Relaxed structures: WMoCo6

In WMoCo6 at 2.5 GPa, every W atom was replaced by Nb or Ta. Each began in the structure of WMoCo6, and the atoms and the lattice relaxed at 2.5 GPa within its symmetry.

NbMoCo6 (P-6m2), at 2.5 GPa, relaxed in PBEsol (VASP):
{"group": "P-6m2", "cell": {"a": 5.049, "c": 4.043}, "sites": [["Co", "3j", 0.1719, 0.3438, 0], ["Co", "3k", 0.0178, 0.5089, 0.5], ["Mo", "1b", 0, 0, 0.5], ["Nb", "1e", "2/3", "1/3", 0]]}

TaMoCo6 (P-6m2), at 2.5 GPa, relaxed in PBEsol (VASP):
{"group": "P-6m2", "cell": {"a": 5.051, "c": 4.047}, "sites": [["Co", "3j", 0.1717, 0.3434, 0], ["Co", "3k", 0.0183, 0.5091, 0.5], ["Mo", "1b", 0, 0, 0.5], ["Ta", "1e", "2/3", "1/3", 0]]}
